Computed properties of ZrCu4Ga (F-43m)

ZrCu4Ga was built from ZrNi4Ga (F-43m) by replacing Ni by Cu.

r2SCAN: meta-GGA DFT, gave the structure
HSE06: hybrid DFT, relaxed for itself
PBEsol: plane-wave DFT, relaxed for itself
PET-OMat-S: machine-learned potential, relaxed for itself

Computing times, on virtual CPUs of a shared AMD EPYC server
Method | k-points | One run
r2SCAN | 10×10×10 | 44 s on 1 CPU
PBEsol | 10×10×10 | 28 s on 1 CPU
r2SCAN+rVV10 | 10×10×10 | 27 s on 1 CPU
HSE06 | 8×8×8 | 48 s on 6 CPUs
PET-OMat-S | n/a | under 1 s on 1 CPU
One run is the wall time to compute the 6-atom cell from scratch, at fixed geometry with those k-points, plus any analysis of its bands, orbitals and charges, which differs between methods.

HSE06 tends to make a metal's bands too wide and its moments too large, so a GGA is often nearer to measurement. The density of states is a broadened average over interpolated bands, and can be 20% or more from the value at the Fermi level itself.

{"space_group": "F-43m (No. 216)", "abc_angstrom": [6.908, 6.908, 6.908], "angles": [90, 90, 90], "sites": [["Cu", "16e", 0.125, 0.125, 0.625], ["Ga", "4c", 0.25, 0.25, 0.25], ["Zr", "4a", 0, 0, 0]]}

At 0 K, r2SCAN finds no imaginary vibration at the zone centre, though PET-OMat-S finds almost no stiffness against one strain.

Property | Method and value
Formation energy (eV/atom) | r2SCAN gives −0.153, HSE06 gives −0.129, PBEsol gives −0.164, PET-OMat-S gives −0.132
Volume per atom (Å³) | r2SCAN gives 13.74, HSE06 gives 14.05, PBEsol gives 13.54, PET-OMat-S gives 14.14
Bulk modulus (GPa) | PBEsol gives 149
Density of states within 0.4 eV of E_F (states/eV per atom) | r2SCAN gives 0.56, HSE06 gives 0.49, PBEsol gives 0.59
Shear modulus (GPa) | PBEsol gives 23

It has no band gap in r2SCAN. It has none in HSE06 either.